Relaxed structures: Ag2Zn2Sn

Films of Ag2Zn2Sn were cut with (100) or (101) faces. Each has the bulk's composition, and bare surfaces. Indices refer to the conventional cell of the ordered crystal (P4/mbm). The in-plane lattice was held at the bulk's, and all atoms relaxed.

Ag2Zn2Sn (P4/mbm), relaxed in r2SCAN:
{"group": "P4/mbm", "cell": {"a": 7.883, "c": 2.926}, "sites": [["Ag", "4g", 0.1772, 0.6772, 0], ["Sn", "2b", 0, 0, 0.5], ["Zn", "4h", 0.1174, 0.3826, 0.5]]}

The (100) surface of Ag2Zn2Sn (P4/mbm), 11.8 Å film, relaxed in PBEsol:
15
Lattice="7.7979 0 0 0 2.9075 0 0 0 23.7056" pbc="T T F"
Sn 4.803 1.454 7.167
Ag 7.468 0 7.44
Zn 2.03 1.454 7.55
Zn 6.414 1.454 9.497
Ag 1.309 0 9.704
Ag 4.147 0 9.835
Zn 2.685 1.454 11.674
Sn 0 1.454 11.853
Zn 5.113 1.454 12.032
Ag 3.651 0 13.87
Ag 6.489 0 14.002
Zn 1.384 1.454 14.208
Zn 5.768 1.454 16.156
Ag 0.33 0 16.266
Sn 2.995 1.454 16.539

The (100) surface of Ag2Zn2Sn (P4/mbm), 11.8 Å film, relaxed in r2SCAN:
15
Lattice="7.883 0 0 0 2.926 0 0 0 23.7056" pbc="T T F"
Sn 4.869 1.463 7.132
Ag 7.577 0 7.413
Zn 2.077 1.463 7.5
Zn 6.477 1.463 9.481
Ag 1.345 0 9.677
Ag 4.202 0 9.834
Zn 2.715 1.463 11.672
Sn 0 1.463 11.853
Zn 5.168 1.463 12.033
Ag 3.681 0 13.871
Ag 6.538 0 14.029
Zn 1.406 1.463 14.224
Zn 5.806 1.463 16.205
Ag 0.306 0 16.293
Sn 3.014 1.463 16.574

The (101) surface of Ag2Zn2Sn (P4/mbm), 10.7 Å film, relaxed in PBEsol:
40
Lattice="7.7979 0 0 0 8.3217 0 0 0 23.3085" pbc="T T F"
Ag 6.793 1.968 6.739
Sn 0.318 7.793 6.928
Ag 1.697 5.066 7.146
Zn 3.065 7.304 7.069
Sn 4.321 3.754 7.356
Zn 4.653 0.845 7.703
Zn 7.034 4.467 7.747
Ag 5.52 6.626 7.662
Zn 1.24 2.684 8.087
Ag 2.119 0.463 9.065
Zn 2.763 5.958 9.324
Ag 6.713 2.21 9.486
Sn 7.432 7.309 9.897
Ag 5.339 4.878 9.974
Ag 0.602 4.559 10.119
Zn 4.495 7.643 10.075
Sn 3.914 2.316 10.209
Zn 1.098 1.948 11.039
Zn 2.858 4.685 11.475
Ag 2.104 7.47 11.555
Ag 6.002 0.718 11.754
Zn 6.756 3.503 11.833
Zn 4.997 6.241 12.27
Sn 0.015 5.872 13.099
Zn 0.596 0.545 13.234
Ag 4.501 3.629 13.19
Ag 1.44 3.31 13.335
Sn 3.533 0.879 13.411
Ag 2.815 5.978 13.823
Zn 6.662 2.23 13.985
Ag 6.018 7.725 14.244
Zn 5.139 5.504 15.221
Ag 1.622 1.562 15.647
Zn 3.136 3.721 15.562
Zn 0.754 7.343 15.605
Sn 0.422 4.434 15.953
Zn 6.964 0.884 16.24
Ag 5.596 3.122 16.163
Sn 4.217 0.395 16.381
Ag 2.895 6.22 16.569
